Computed properties of LiHgN (R3m)

This crystal was derived from LiCdN (R3m) by replacing Cd by Hg.

We optimised the atoms and lattice with plane-wave r2SCAN in VASP, keeping the symmetry. For comparison we relaxed it with PBEsol (VASP) and the machine-learned potential PET-OMat-S.

Computing times, on virtual CPUs of a shared Intel Xeon server
Method | k-points | One run
r2SCAN (VASP) | 15×15×15 | 3.3 min on 16 CPUs
PBEsol (VASP) | 15×15×15 | 4.3 min on 2 CPUs
mTASK (VASP) | 15×15×15 | 10 min on 6 CPUs
HSE06 (VASP) | 8×8×8 | 55 min on 16 CPUs
PET-OMat-S | n/a | under 1 s on 1 CPU
One run is the wall time to compute the 6-atom cell from scratch, at fixed geometry with those k-points, plus any analysis of its bands, orbitals and charges, which differs between methods.

The density of states is a broadened average over interpolated bands, and can be 20% or more from the value at the Fermi level itself.

The crystal is trigonal (R3m). Its primitive cell in extended XYZ format, in Å:
6
Lattice="-3.1184 0 0 1.5592 -2.7006 0 1.5592 0.9002 10.9867" pbc="T T T"
Li 0 0 0.027
Li 0 -1.8 7.511
N 0 0 9.856
N 0 0 8.666
Hg 0 -1.8 2.358
Hg -1.559 -0.9 5.18

Formation energy (eV/atom): r2SCAN gives −0.270, PBEsol gives −0.291, PET-OMat-S gives −0.239
Volume per atom (Å³): r2SCAN gives 15.42, PBEsol gives 14.80, PET-OMat-S gives 16.00
Bulk modulus (GPa): PET-OMat-S gives 35
Density of states at E_F (states/eV per atom): r2SCAN gives 0.25, PBEsol gives 0.25

It has no band gap in r2SCAN, and the states at the Fermi level are mainly N p and Hg p. Local-orbital LDA in the program SIESTA disagrees on the formation energy, giving −0.515 eV/atom.

At 0 K, PET-OMat-S finds no imaginary vibration in a supercell of 24 atoms.